Relaxed structures: TiSi2NbC4

One point defect at a time was put into TiSi2NbC4: C vacancy (next to 3 Si and 1 Ti); C vacancy (next to 1 Si and 3 Ti); Nb vacancy. The perfect cell has 32 atoms. Its lattice was held, and the atoms relaxed.

TiSi2NbC4 (P3m1), relaxed in r2SCAN+rVV10:
{"group": "P3m1", "cell": {"a": 3.189, "c": 10.852}, "sites": [["C", "1a", 0, 0, 0.2638], ["C", "1b", "1/3", "2/3", 0.4926], ["C", "1b", "1/3", "2/3", 0.983], ["C", "1c", "2/3", "1/3", 0.7561], ["Nb", "1a", 0, 0, 0.066], ["Si", "1b", "1/3", "2/3", 0.3185], ["Si", "1b", "1/3", "2/3", 0.8053], ["Ti", "1c", "2/3", "1/3", 0.5627]]}

A neutral C vacancy (next to 3 Si and 1 Ti) in TiSi2NbC4 (P3m1), 32-atom cell, relaxed in r2SCAN:
{"group": "P3m1", "cell": {"a": 6.387, "c": 10.869}, "sites": [["C", "1b", "1/3", "2/3", 0.4909], ["C", "1b", "1/3", "2/3", 0.9824], ["C", "1c", "2/3", "1/3", 0.266], ["C", "3d", 0.0032, 0.5016, 0.7533], ["C", "3d", 0.1664, 0.3328, 0.2634], ["C", "3d", 0.322, 0.161, 0.4953], ["C", "3d", 0.3321, 0.166, 0.9792], ["Nb", "1c", "2/3", "1/3", 0.065], ["Nb", "3d", 0.1662, 0.3324, 0.0645], ["Si", "1b", "1/3", "2/3", 0.317], ["Si", "1b", "1/3", "2/3", 0.806], ["Si", "3d", 0.3316, 0.1658, 0.3195], ["Si", "3d", 0.3463, 0.1732, 0.8059], ["Ti", "1a", 0, 0, 0.5828], ["Ti", "3d", 0.0005, 0.5003, 0.5608]]}

A neutral C vacancy (next to 3 Si and 1 Ti) in TiSi2NbC4 (P3m1), 32-atom cell, relaxed in PBEsol:
{"group": "P3m1", "cell": {"a": 6.356, "c": 10.838}, "sites": [["C", "1b", "1/3", "2/3", 0.4909], ["C", "1b", "1/3", "2/3", 0.9832], ["C", "1c", "2/3", "1/3", 0.2652], ["C", "3d", 0.0034, 0.5017, 0.7531], ["C", "3d", 0.1664, 0.3328, 0.2631], ["C", "3d", 0.3208, 0.1604, 0.4956], ["C", "3d", 0.332, 0.166, 0.9794], ["Nb", "1c", "2/3", "1/3", 0.0652], ["Nb", "3d", 0.166, 0.3321, 0.0655], ["Si", "1b", "1/3", "2/3", 0.3163], ["Si", "1b", "1/3", "2/3", 0.8055], ["Si", "3d", 0.3319, 0.166, 0.3191], ["Si", "3d", 0.3443, 0.1722, 0.805], ["Ti", "1a", 0, 0, 0.5838], ["Ti", "3d", 0.0005, 0.5003, 0.561]]}

A neutral C vacancy (next to 3 Si and 1 Ti) in TiSi2NbC4 (P3m1), 32-atom cell, relaxed in r2SCAN+rVV10:
{"group": "P3m1", "cell": {"a": 6.378, "c": 10.852}, "sites": [["C", "1b", "1/3", "2/3", 0.4909], ["C", "1b", "1/3", "2/3", 0.9824], ["C", "1c", "2/3", "1/3", 0.266], ["C", "3d", 0.0033, 0.5017, 0.7533], ["C", "3d", 0.1664, 0.3328, 0.2634], ["C", "3d", 0.3215, 0.1608, 0.4955], ["C", "3d", 0.3319, 0.166, 0.979], ["Nb", "1c", "2/3", "1/3", 0.0649], ["Nb", "3d", 0.1662, 0.3324, 0.0646], ["Si", "1b", "1/3", "2/3", 0.3169], ["Si", "1b", "1/3", "2/3", 0.8059], ["Si", "3d", 0.3316, 0.1658, 0.3196], ["Si", "3d", 0.3454, 0.1727, 0.8055], ["Ti", "1a", 0, 0, 0.5837], ["Ti", "3d", 0.0005, 0.5003, 0.5609]]}

A neutral C vacancy (next to 1 Si and 3 Ti) in TiSi2NbC4 (P3m1), 32-atom cell, relaxed in r2SCAN:
{"group": "P3m1", "cell": {"a": 6.387, "c": 10.869}, "sites": [["C", "1a", 0, 0, 0.9626], ["C", "1b", "1/3", "2/3", 0.2675], ["C", "1c", "2/3", "1/3", 0.7603], ["C", "3d", 0.0005, 0.5003, 0.4984], ["C", "3d", 0.1706, 0.3413, 0.7533], ["C", "3d", 0.3414, 0.1707, 0.2692], ["C", "3d", 0.5014, 0.0028, 0.9874], ["Nb", "1b", "1/3", "2/3", 0.0695], ["Nb", "3d", 0.3149, 0.1574, 0.0646], ["Si", "1a", 0, 0, 0.2684], ["Si", "1a", 0, 0, 0.7919], ["Si", "3d", 0.0005, 0.5003, 0.3229], ["Si", "3d", 0.5005, 0.001, 0.8091], ["Ti", "1c", "2/3", "1/3", 0.5701], ["Ti", "3d", 0.163, 0.3261, 0.5648]]}

A neutral C vacancy (next to 1 Si and 3 Ti) in TiSi2NbC4 (P3m1), 32-atom cell, relaxed in PBEsol:
{"group": "P3m1", "cell": {"a": 6.356, "c": 10.838}, "sites": [["C", "1a", 0, 0, 0.9645], ["C", "1b", "1/3", "2/3", 0.2665], ["C", "1c", "2/3", "1/3", 0.76], ["C", "3d", 0.0005, 0.5003, 0.4985], ["C", "3d", 0.1705, 0.3409, 0.7531], ["C", "3d", 0.3416, 0.1708, 0.2683], ["C", "3d", 0.5015, 0.003, 0.9875], ["Nb", "1b", "1/3", "2/3", 0.0692], ["Nb", "3d", 0.317, 0.1585, 0.0655], ["Si", "1a", 0, 0, 0.272], ["Si", "1a", 0, 0, 0.7918], ["Si", "3d", 0.0009, 0.5004, 0.3223], ["Si", "3d", 0.5005, 0.001, 0.8083], ["Ti", "1c", "2/3", "1/3", 0.5703], ["Ti", "3d", 0.1632, 0.3263, 0.5648]]}

A neutral C vacancy (next to 1 Si and 3 Ti) in TiSi2NbC4 (P3m1), 32-atom cell, relaxed in r2SCAN+rVV10:
{"group": "P3m1", "cell": {"a": 6.378, "c": 10.852}, "sites": [["C", "1a", 0, 0, 0.9626], ["C", "1b", "1/3", "2/3", 0.2674], ["C", "1c", "2/3", "1/3", 0.7603], ["C", "3d", 0.0006, 0.5003, 0.4985], ["C", "3d", 0.1706, 0.3413, 0.7531], ["C", "3d", 0.3416, 0.1708, 0.2693], ["C", "3d", 0.5015, 0.0031, 0.9873], ["Nb", "1b", "1/3", "2/3", 0.0694], ["Nb", "3d", 0.315, 0.1575, 0.0648], ["Si", "1a", 0, 0, 0.2695], ["Si", "1a", 0, 0, 0.7917], ["Si", "3d", 0.0006, 0.5003, 0.323], ["Si", "3d", 0.5005, 0.001, 0.8089], ["Ti", "1c", "2/3", "1/3", 0.5702], ["Ti", "3d", 0.1626, 0.3252, 0.5644]]}

A neutral Nb vacancy in TiSi2NbC4 (P3m1), 32-atom cell, relaxed in r2SCAN:
{"group": "P3", "cell": {"a": 6.387, "c": 10.869}, "sites": [["C", "1a", 0, 0, 0.491], ["C", "1a", 0, 0, 0.9787], ["C", "1b", "1/3", "2/3", 0.2785], ["C", "1c", "2/3", "1/3", 0.7535], ["C", "3d", 0.1624, 0.3352, 0.7567], ["C", "3d", 0.3349, 0.1666, 0.2618], ["C", "3d", 0.4759, 0.4524, 0.983], ["C", "3d", 0.4994, 0.4993, 0.4923], ["Nb", "3d", 0.3322, 0.1333, 0.063], ["Si", "1a", 0, 0, 0.3162], ["Si", "1a", 0, 0, 0.804], ["Si", "3d", 0.4947, 0.4928, 0.8095], ["Si", "3d", 0.4983, 0.4979, 0.3167], ["Ti", "1c", "2/3", "1/3", 0.5634], ["Ti", "3d", 0.1657, 0.3341, 0.5641]]}

A neutral Nb vacancy in TiSi2NbC4 (P3m1), 32-atom cell, relaxed in PBEsol:
{"group": "P3", "cell": {"a": 6.356, "c": 10.838}, "sites": [["C", "1a", 0, 0, 0.4915], ["C", "1a", 0, 0, 0.9791], ["C", "1b", "1/3", "2/3", 0.276], ["C", "1c", "2/3", "1/3", 0.7532], ["C", "3d", 0.0002, 0.5011, 0.4924], ["C", "3d", 0.1611, 0.3355, 0.757], ["C", "3d", 0.3346, 0.166, 0.2613], ["C", "3d", 0.4665, 0.4396, 0.9828], ["Nb", "3d", 0.3304, 0.1204, 0.0641], ["Si", "1a", 0, 0, 0.3159], ["Si", "1a", 0, 0, 0.8041], ["Si", "3d", 0.4935, 0.4913, 0.8091], ["Si", "3d", 0.4974, 0.4973, 0.3161], ["Ti", "1c", "2/3", "1/3", 0.5635], ["Ti", "3d", 0.1653, 0.3341, 0.5648]]}

A neutral Nb vacancy in TiSi2NbC4 (P3m1), 32-atom cell, relaxed in r2SCAN+rVV10:
{"group": "P3", "cell": {"a": 6.378, "c": 10.852}, "sites": [["C", "1a", 0, 0, 0.4911], ["C", "1a", 0, 0, 0.9787], ["C", "1b", "1/3", "2/3", 0.2779], ["C", "1c", "2/3", "1/3", 0.7537], ["C", "3d", 0.1619, 0.3353, 0.7567], ["C", "3d", 0.3348, 0.1664, 0.2617], ["C", "3d", 0.4725, 0.4492, 0.9831], ["C", "3d", 0.4993, 0.4992, 0.4923], ["Nb", "3d", 0.3317, 0.1296, 0.0632], ["Si", "1a", 0, 0, 0.3162], ["Si", "1a", 0, 0, 0.804], ["Si", "3d", 0.4941, 0.4923, 0.8095], ["Si", "3d", 0.498, 0.4978, 0.3165], ["Ti", "1c", "2/3", "1/3", 0.5636], ["Ti", "3d", 0.1657, 0.3341, 0.5641]]}
